Mn2CrVO6 (P21/m)

The starting structure is that of MnVO3 (P21/m), with the V on one of its sites replaced by Cr.

VASP relaxed the atoms and the lattice in PBE+U, with PBE PAW potentials (O, V_pv, Cr_pv, Mn_pv), a 520 eV cutoff, Gaussian smearing of 0.05 eV, U = 3.25 eV on V d, U = 3.7 eV on Cr d, U = 3.9 eV on Mn d and 5×3×4 k-points along the computed cell's own vectors. r2SCAN was run once at that geometry, with no U, from the same starting spins. Its potential for Cr has the 3p shell in the core. The spins are collinear and spin–orbit coupling is left out, so no moment has an orbital part. An atom's moment is the part within a sphere round it, so the atoms' moments needn't add up to the cell's. In a test, such moments on V to Ni lay typically 0.2 to 0.4 μB from measured ordered moments. In a test, a search of spin orders like the one below ended with antiparallel spins for three in four known antiferromagnets, and with parallel ones for seven in eight ferromagnets.

Computing times, on virtual CPUs of a shared Intel Xeon server
Method | k-points | Work | Runs | Total CPU time
PBE+U (VASP) | 5×3×4 | 1 cell of 20 atoms, relaxed | 8 | 3.3 h
r2SCAN (VASP) | 5×3×4 | 1 cell of 20 atoms, fixed geometry | 1 | 57 min
A total includes any relaxation, mostly from another method's geometry, and further runs for band edges, spin states, other properties or references, whose cells and meshes can differ.

A machine-learned potential finds that the relaxed structure, once disturbed, distorts and gains about 6 meV per atom or more. The PBE+U formation energy is against the pure elements, each relaxed by the same method but with no U on V, Cr or Mn. It includes the fitted corrections of Wang et al. (2021) that the Materials Project uses: −0.687 eV for each O, −1.700 eV for each V, −1.999 eV for each Cr and −1.668 eV for each Mn. In a test on known compounds, such values lay typically 0.05 eV per atom from measured enthalpies, and over 0.18 in one case of ten. It doesn't show whether the crystal is stable against other compounds.

The crystal is monoclinic, P21/m (No. 11), with a = 5.184 Å, b = 7.492 Å, c = 5.335 Å, β = 90.5°. These and the sites are of the conventional cell, and the computed one has 20 atoms.

Element | Site | Position | Spin moment in PBE+U (μB) | Spin moment in r2SCAN (μB)
O | 2e | 0.8845, 1/4, 0.0554 | 0.02 | 0.02
O | 2e | 0.6126, 1/4, 0.5437 | −0.01 | 0.01
O | 4f | 0.3235, 0.0575, 0.2009 | 0.02 | 0.03
O | 4f | 0.1990, 0.0585, 0.6831 | 0.02 | 0.03
V | 2d | 1/2, 0, 1/2 | 0.32 | 0.41
Cr | 2a | 0, 0, 0 | −2.87 | −2.76
Mn | 2e | 0.5061, 3/4, 0.0468 | 4.57 | 4.44
Mn | 2e | 0.0113, 1/4, 0.4407 | 4.58 | 4.43

Net spin moment of the 20-atom cell: PBE+U gives 14.00 μB, r2SCAN gives 14.00 μB
Formation energy: PBE+U gives −2.188 eV/atom
Volume: PBE+U gives 10.36 Å³ per atom

In PBE+U the state given has antiparallel spins that don't cancel, and a gap at the computed k-points. Its spins started with sizes of 3 μB on V, 4 μB on Cr and 5 μB on Mn. The crystal was first relaxed from a start with parallel spins, and two other patterns of signs were then tried at that geometry. The lower lay 11 meV per atom of Cr, Mn or V below the first state, so it was relaxed in its turn and is the one given. The first had parallel spins, with a net moment of 26.00 μB for this cell. An order that wasn't tried may lie lower. The relaxation kept the symmetry of the atoms and their starting spins. Any distortions of under 0.02 Å were then averaged out.